NbTa2VC4 (P4/mmm)

NbTa2VC4 was modelled from HfTa2VC4 (P4/mmm; itself made from TaC by substitution) by replacing Hf by Nb.

We optimised the atoms and lattice with plane-wave r2SCAN in our DFT code, keeping the symmetry. For comparison we relaxed it with PBEsol (our DFT code), the machine-learned potential MACE-MPA-0 and PBE (VASP).

Computing times, on virtual CPUs of a shared Intel Xeon (Granite Rapids) server
Method | k-points | One run
r2SCAN (our DFT code) | 9×9×9 | 96 s on 1 CPU
r2SCAN (VASP) | 9×9×9 | not given
PBEsol (our DFT code) | 9×9×9 | 40 s on 1 CPU
PBE (VASP) | 9×9×9 | not given
SCAN (VASP) | 9×9×9 | not given
MACE-MPA-0 | n/a | under 1 s on 1 CPU
One run is the wall time to compute the 8-atom cell from scratch, at fixed geometry with those k-points, plus any analysis of its bands, orbitals and charges, which differs between methods.

The density of states is a broadened average over interpolated bands, and can be 20% or more from the value at the Fermi level itself. The formation energy's elemental references include diamond-cubic C.

The crystal is tetragonal (P4/mmm). Its primitive cell in POSCAR format:
NbTa2VC4
1.0
4.4071 0 0
0 4.4071 0
0 0 4.4115
C V Nb Ta
4 1 1 2
Direct
0.5 0 0.5
0.5 0.5 0
0 0.5 0.5
0 0 0
0.5 0.5 0.5
0 0 0.5
0 0.5 0
0.5 0 0

Property | r2SCAN | PBEsol | MACE-MPA-0 | PBE
Formation energy (eV/atom) | −0.653 | −0.590 | −0.590 | −0.564
Volume per atom (Å³) | 10.71 | 10.52 | 10.76 | 10.80
Bulk modulus (GPa) | n/a | 330 | 343 | n/a
Density of states at E_F (states/eV per atom) | 0.44 | 0.44 | n/a | 0.46
Shear modulus (GPa) | n/a | 216 | 203 | n/a
Debye temperature from elasticity (K) | n/a | 669 | 653 | n/a
Highest phonon at Γ (cm⁻¹) | n/a | 657 | 585 | n/a

It has no band gap in r2SCAN, and the states at the Fermi level are mainly V d and Ta d.

At 0 K, PBEsol finds an imaginary vibration in a supercell of 216 atoms, which may only come from too few k-points.